Trigonal Mg4RhCu2Ag from first principles

Mg4RhCu2Ag was derived from Mg4RhAu2Ag (R-3m) by replacing Au by Ni, then replacing Ni by Cu.

Method
r2SCAN: meta-GGA DFT (VASP), gave the structure
SevenNet-0: machine-learned potential, relaxed for itself

Computing times, on virtual CPUs of a shared Intel Xeon server
Method | k-points | One run
r2SCAN (VASP) | 10×10×10 | not given
r2SCAN (GPAW) | 10×10×10 | 14 min on 8 CPUs
SCAN+rVV10 (VASP) | 10×10×10 | not given
SevenNet-0 | n/a | under 1 s on 1 CPU
One run is the wall time to compute the 8-atom cell from scratch, at fixed geometry with those k-points, plus any analysis of its bands, orbitals and charges, which differs between methods.

The density of states is a broadened average over interpolated bands, and can be 20% or more from the value at the Fermi level itself.

Structure
data_Mg4RhCu2Ag
_symmetry_space_group_name_H-M 'R-3m'
_symmetry_Int_Tables_number 166
_cell_length_a 4.44
_cell_length_b 4.44
_cell_length_c 22.103
_cell_angle_alpha 90
_cell_angle_beta 90
_cell_angle_gamma 120
loop_
_atom_site_label
_atom_site_fract_x
_atom_site_fract_y
_atom_site_fract_z
Mg1 0 0 0.1213
Mg2 0 0 0.3721
Rh1 0 0 0
Ag1 0 0 0.5
Cu1 0 0 0.2527

Properties
Formation energy (eV/atom): r2SCAN gives −0.219, SevenNet-0 gives −0.254
Volume per atom (Å³): r2SCAN gives 15.73, SevenNet-0 gives 16.15
Bulk modulus (GPa): SevenNet-0 gives 77
Density of states at E_F (states/eV per atom): r2SCAN gives 0.35

It has no band gap in r2SCAN.

Stability
At 0 K, SevenNet-0 finds no imaginary vibration in a supercell of 32 atoms.